Crystal record: B3N2P (Imm2)

This crystal was modelled from B3N2As (Imm2; itself made from BN by substitution) by replacing As by P.

VASP relaxed the cell in PBE, with PBE PAW potentials (B, N, P), a 520 eV cutoff, Gaussian smearing of 0.1 eV. That geometry also served for r2SCAN (VASP). A copy was also relaxed with the machine-learned potential PET-MAD-S 1.6.

Computing times, on virtual CPUs of a shared server
Method | k-points | One run
PBE (VASP) | 13×13×13 | 2.3 min on 1 CPU
r2SCAN (VASP) | 13×13×13 | 3.5 min on 2 CPUs
PET-MAD-S 1.6 | n/a | under 1 s on 1 CPU
One run is the wall time to compute the 6-atom cell from scratch, at fixed geometry with those k-points, plus any analysis of its bands, orbitals and charges, which differs between methods.

The formation energy's elemental references include orthorhombic P.

The crystal is orthorhombic (Imm2). Its primitive cell in fractional coordinates:
a, b, c = 2.791, 3.961, 4.866 Å; α, β, γ = 65.99°, 106.67°, 90°
B 0 0.0598 0
B 0.6868 0.2875 0.3735
B 0.3132 0.661 0.6265
N 0.1726 0.0728 0.3453
N 0.8274 0.4181 0.6547
P 0.5 0.751 0

Band gap (eV): PBE gives 0.72, r2SCAN gives 0.97
Formation energy (eV/atom): PBE gives −0.507, PET-MAD-S 1.6 gives −0.587
Volume per atom (Å³): PBE gives 7.78, PET-MAD-S 1.6 gives 7.72
Bulk modulus (GPa): PBE gives 260, PET-MAD-S 1.6 gives 255
Harmonic-mean electron mass (m_e): PBE gives 0.325, r2SCAN gives 0.331
Shear modulus (GPa): PBE gives 246, PET-MAD-S 1.6 gives 231
Highest TO phonon at Γ (cm⁻¹): PBE gives 984, PET-MAD-S 1.6 gives 1043

In PBE the gap is direct; the valence edge is mainly B p and P p; the conduction edge is mainly B p and N s. The tight-binding model GFN1-xTB disagrees on the band gap, giving 3.20 eV.

At 0 K, PBE finds no imaginary vibration at the zone centre.